Relaxed structures: MgZn3O4

The Mg and Zn atoms of MgZn3O4 were arranged in different patterns on the sites that they share. All patterns used one cell of 16 atoms with 8 of these sites, and the atoms and the lattice relaxed.

MgZn3O4 (Cm), Cm order with 46% unlike pairs, relaxed in PBE (VASP):
{"group": "Cm", "cell": {"a": 10.549, "b": 6.575, "c": 7.753, "beta": 132.76}, "sites": [["Mg", "2a", 0.0817, 0, 0.6631], ["Mg", "2a", 0.163, 0.5, 0.3281], ["O", "2a", 0.2702, 0, 0.6628], ["O", "2a", 0.2723, 0.5, 0.6605], ["O", "2a", 0.3549, 0.5, 0.3342], ["O", "2a", 0.3574, 0, 0.3303], ["O", "4b", 0.023, 0.2511, 0.1643], ["O", "4b", 0.1058, 0.2482, 0.8291], ["Zn", "2a", 0.0839, 0.5, 0.6664], ["Zn", "2a", 0.1657, 0, 0.3291], ["Zn", "4b", 0.3315, 0.2538, 0.1631], ["Zn", "4b", 0.4154, 0.2498, 0.8302]]}

MgZn3O4 (P1), Cm order with 42% unlike pairs, relaxed in PBE (VASP):
16
Lattice="-5.2691 -3.286 -0.0001 5.2687 -3.2854 -0.0002 0.0003 3.2644 5.7031" pbc="T T T"
O -1.98 -3.292 0.93
Mg 0.015 -3.3 0.926
O 3.248 -3.29 0.932
Zn 0.001 0.004 0.936
O 0.613 -4.922 1.89
Zn -2.645 -1.661 1.876
O 0.616 -1.66 1.877
Zn 2.625 -1.635 1.89
O -2.02 -1.658 3.783
O 3.289 -1.66 3.781
Zn 0.001 -1.65 3.787
Mg 0.015 1.618 3.778
O 0.616 -3.313 4.728
Zn -2.644 -0.003 4.742
O 0.614 -0.005 4.742
Zn 2.624 -0.028 4.728

MgZn3O4 (Cc), relaxed in PBE (VASP):
{"group": "Cc", "cell": {"a": 6.573, "b": 11.385, "c": 6.206, "beta": 121.76}, "sites": [["Mg", "4a", 0.3749, 0.2078, 0.9997], ["O", "4a", 0.1825, 0.2095, 0.6229], ["O", "4a", 0.1826, 0.2904, 0.115], ["O", "4a", 0.4325, 0.0426, 0.1187], ["O", "4a", 0.433, 0.4581, 0.6186], ["Zn", "4a", 0.123, 0.4582, 0.001], ["Zn", "4a", 0.1252, 0.0431, 0.5005], ["Zn", "4a", 0.3701, 0.2908, 0.4971]]}
